Relaxed structures: K2SeBr6

In K2SeBr6, every Se atom was replaced by Sn, Te or Pt. Each began in the structure of K2SeBr6, and the atoms and the lattice relaxed within its symmetry.

K2SeBr6 (Fm-3m), unstable to distortion according to a learned potential, relaxed in PBE (SIESTA):
{"group": "Fm-3m", "cell": {"a": 10.719}, "sites": [["Br", "24e", 0, 0, 0.2466], ["K", "8c", 0.25, 0.25, 0.25], ["Se", "4a", 0, 0, 0]]}

K2SnBr6 (Fm-3m), unstable to distortion according to a learned potential, relaxed in r2SCAN (VASP):
{"group": "Fm-3m", "cell": {"a": 10.636}, "sites": [["Br", "24e", 0, 0, 0.246], ["K", "8c", 0.25, 0.25, 0.25], ["Sn", "4a", 0, 0, 0]]}

K2SnBr6 (Fm-3m), unstable to distortion according to a learned potential, relaxed in PBE (SIESTA):
{"group": "Fm-3m", "cell": {"a": 10.856}, "sites": [["Br", "24e", 0, 0, 0.2459], ["K", "8c", 0.25, 0.25, 0.25], ["Sn", "4a", 0, 0, 0]]}

K2TeBr6 (Fm-3m), unstable to distortion according to a learned potential, relaxed in r2SCAN (VASP):
{"group": "Fm-3m", "cell": {"a": 10.759}, "sites": [["Br", "24e", 0, 0, 0.2516], ["K", "8c", 0.25, 0.25, 0.25], ["Te", "4a", 0, 0, 0]]}

K2TeBr6 (Fm-3m), unstable to distortion according to a learned potential, relaxed in PBEsol (VASP):
{"group": "Fm-3m", "cell": {"a": 10.626}, "sites": [["Br", "24e", 0, 0, 0.2538], ["K", "8c", 0.25, 0.25, 0.25], ["Te", "4a", 0, 0, 0]]}

K2TeBr6 (Fm-3m), unstable to distortion according to a learned potential, relaxed in PBE (SIESTA):
{"group": "Fm-3m", "cell": {"a": 10.968}, "sites": [["Br", "24e", 0, 0, 0.2517], ["K", "8c", 0.25, 0.25, 0.25], ["Te", "4a", 0, 0, 0]]}

K2PtBr6 (Fm-3m), unstable to distortion according to a learned potential, relaxed in r2SCAN (VASP):
{"group": "Fm-3m", "cell": {"a": 10.369}, "sites": [["Br", "24e", 0, 0, 0.2395], ["K", "8c", 0.25, 0.25, 0.25], ["Pt", "4a", 0, 0, 0]]}

K2PtBr6 (Fm-3m), unstable to distortion according to a learned potential, relaxed in PBEsol (VASP):
{"group": "Fm-3m", "cell": {"a": 10.248}, "sites": [["Br", "24e", 0, 0, 0.2408], ["K", "8c", 0.25, 0.25, 0.25], ["Pt", "4a", 0, 0, 0]]}

K2PtBr6 (Fm-3m), unstable to distortion according to a learned potential, relaxed in PBE (SIESTA):
{"group": "Fm-3m", "cell": {"a": 10.546}, "sites": [["Br", "24e", 0, 0, 0.2388], ["K", "8c", 0.25, 0.25, 0.25], ["Pt", "4a", 0, 0, 0]]}

K2SnBr6 (Fm-3m), held on the lattice of K2SeBr6, relaxed in r2SCAN (VASP):
{"group": "Fm-3m", "cell": {"a": 10.49}, "sites": [["Br", "24e", 0, 0, 0.2485], ["K", "8c", 0.25, 0.25, 0.25], ["Sn", "4a", 0, 0, 0]]}

K2SnBr6 (Fm-3m), held on the lattice of K2SeBr6, relaxed in PBEsol (VASP):
{"group": "Fm-3m", "cell": {"a": 10.352}, "sites": [["Br", "24e", 0, 0, 0.2513], ["K", "8c", 0.25, 0.25, 0.25], ["Sn", "4a", 0, 0, 0]]}

K2SnBr6 (Fm-3m), held on the lattice of K2SeBr6, relaxed in PBE (SIESTA):
{"group": "Fm-3m", "cell": {"a": 10.718}, "sites": [["Br", "24e", 0, 0, 0.2484], ["K", "8c", 0.25, 0.25, 0.25], ["Sn", "4a", 0, 0, 0]]}
